Relaxed structures: WMoSe3Te

In WMoSe3Te, one Mo atom in 6 (next to 6 Se) was replaced by Fe, Nb or Bi. All runs used one cell of 36 atoms, in which the atoms and the lattice relaxed.

WMoSe3Te (P3m1), relaxed in rev-vdW-DF2 (VASP):
{"group": "P3m1", "cell": {"a": 3.36, "c": 26.616}, "sites": [["Mo", "1a", 0, 0, 0.1274], ["Mo", "1c", "2/3", "1/3", 0.3689], ["Se", "1a", 0, 0, 0.3072], ["Se", "1a", 0, 0, 0.808], ["Se", "1c", "2/3", "1/3", 0.0651], ["Se", "1c", "2/3", "1/3", 0.1898], ["Se", "1c", "2/3", "1/3", 0.5645], ["Se", "1c", "2/3", "1/3", 0.6897], ["Te", "1a", 0, 0, 0.4402], ["Te", "1a", 0, 0, 0.9418], ["W", "1a", 0, 0, 0.6271], ["W", "1c", "2/3", "1/3", 0.8702]]}

WMoSe3Te (P3m1), relaxed in r2SCAN+rVV10 (VASP):
{"group": "P3m1", "cell": {"a": 3.364, "c": 26.82}, "sites": [["Mo", "1a", 0, 0, 0.8725], ["Mo", "1b", "1/3", "2/3", 0.6311], ["Se", "1a", 0, 0, 0.191], ["Se", "1a", 0, 0, 0.6917], ["Se", "1b", "1/3", "2/3", 0.3112], ["Se", "1b", "1/3", "2/3", 0.434], ["Se", "1b", "1/3", "2/3", 0.8113], ["Se", "1b", "1/3", "2/3", 0.9337], ["Te", "1a", 0, 0, 0.0598], ["Te", "1a", 0, 0, 0.561], ["W", "1a", 0, 0, 0.3726], ["W", "1b", "1/3", "2/3", 0.1301]]}

Fe substituting for Mo (next to 6 Se) in WMoSe3Te (P3m1), 1 in 6, spin-polarized, relaxed in rev-vdW-DF2 (VASP):
{"group": "P31m", "cell": {"a": 5.822, "c": 26.484}, "sites": [["Fe", "1a", 0, 0, 0.8726], ["Mo", "2b", "1/3", "2/3", 0.8725], ["Mo", "3c", 0, 0.666, 0.6323], ["Se", "1a", 0, 0, 0.191], ["Se", "1a", 0, 0, 0.6939], ["Se", "2b", "1/3", "2/3", 0.1912], ["Se", "2b", "1/3", "2/3", 0.6945], ["Se", "3c", 0, 0.6667, 0.4358], ["Se", "3c", 0, 0.6667, 0.31], ["Se", "3c", 0, 0.6805, 0.9328], ["Se", "3c", 0, 0.6814, 0.8121], ["Te", "1a", 0, 0, 0.057], ["Te", "1a", 0, 0, 0.5608], ["Te", "2b", "1/3", "2/3", 0.0566], ["Te", "2b", "1/3", "2/3", 0.5606], ["W", "1a", 0, 0, 0.373], ["W", "2b", "1/3", "2/3", 0.373], ["W", "3c", 0, 0.666, 0.1287]]}

Nb substituting for Mo (next to 6 Se) in WMoSe3Te (P3m1), 1 in 6, spin-polarized, relaxed in rev-vdW-DF2 (VASP):
{"group": "P31m", "cell": {"a": 5.846, "c": 26.423}, "sites": [["Mo", "2b", "1/3", "2/3", 0.8727], ["Mo", "3c", 0, 0.6668, 0.6318], ["Nb", "1a", 0, 0, 0.8727], ["Se", "1a", 0, 0, 0.1919], ["Se", "1a", 0, 0, 0.6937], ["Se", "2b", "1/3", "2/3", 0.1918], ["Se", "2b", "1/3", "2/3", 0.6936], ["Se", "3c", 0, 0.6606, 0.81], ["Se", "3c", 0, 0.6607, 0.9359], ["Se", "3c", 0, 0.6667, 0.435], ["Se", "3c", 0, 0.6667, 0.3093], ["Te", "1a", 0, 0, 0.0575], ["Te", "1a", 0, 0, 0.5602], ["Te", "2b", "1/3", "2/3", 0.0577], ["Te", "2b", "1/3", "2/3", 0.5602], ["W", "1a", 0, 0, 0.3722], ["W", "2b", "1/3", "2/3", 0.3722], ["W", "3c", 0, 0.6668, 0.1297]]}

Bi substituting for Mo (next to 6 Se) in WMoSe3Te (P3m1), 1 in 6, relaxed in rev-vdW-DF2 (VASP):
{"group": "P31m", "cell": {"a": 5.936, "c": 26.427}, "sites": [["Bi", "1a", 0, 0, 0.8718], ["Mo", "2b", "1/3", "2/3", 0.8723], ["Mo", "3c", 0, 0.6673, 0.6305], ["Se", "1a", 0, 0, 0.1926], ["Se", "1a", 0, 0, 0.6922], ["Se", "2b", "1/3", "2/3", 0.1925], ["Se", "2b", "1/3", "2/3", 0.6914], ["Se", "3c", 0, 0.6184, 0.8066], ["Se", "3c", 0, 0.6198, 0.9379], ["Se", "3c", 0, 0.6667, 0.3105], ["Se", "3c", 0, 0.6667, 0.4349], ["Te", "1a", 0, 0, 0.0593], ["Te", "1a", 0, 0, 0.5596], ["Te", "2b", "1/3", "2/3", 0.0601], ["Te", "2b", "1/3", "2/3", 0.5598], ["W", "1a", 0, 0, 0.3727], ["W", "2b", "1/3", "2/3", 0.3727], ["W", "3c", 0, 0.6674, 0.131]]}

Bi substituting for Mo (next to 6 Se) in WMoSe3Te (P3m1), 1 in 6, relaxed in r2SCAN+rVV10 (VASP):
{"group": "P31m", "cell": {"a": 5.946, "c": 26.651}, "sites": [["Bi", "1a", 0, 0, 0.8718], ["Mo", "2b", "1/3", "2/3", 0.8723], ["Mo", "3c", 0, 0.6671, 0.6303], ["Se", "1a", 0, 0, 0.1917], ["Se", "1a", 0, 0, 0.6908], ["Se", "2b", "1/3", "2/3", 0.1917], ["Se", "2b", "1/3", "2/3", 0.6902], ["Se", "3c", 0, 0.6192, 0.8081], ["Se", "3c", 0, 0.6208, 0.9365], ["Se", "3c", 0, 0.6667, 0.3114], ["Se", "3c", 0, 0.6667, 0.4333], ["Te", "1a", 0, 0, 0.0613], ["Te", "1a", 0, 0, 0.5607], ["Te", "2b", "1/3", "2/3", 0.0619], ["Te", "2b", "1/3", "2/3", 0.5608], ["W", "1a", 0, 0, 0.3723], ["W", "2b", "1/3", "2/3", 0.3723], ["W", "3c", 0, 0.6671, 0.1315]]}
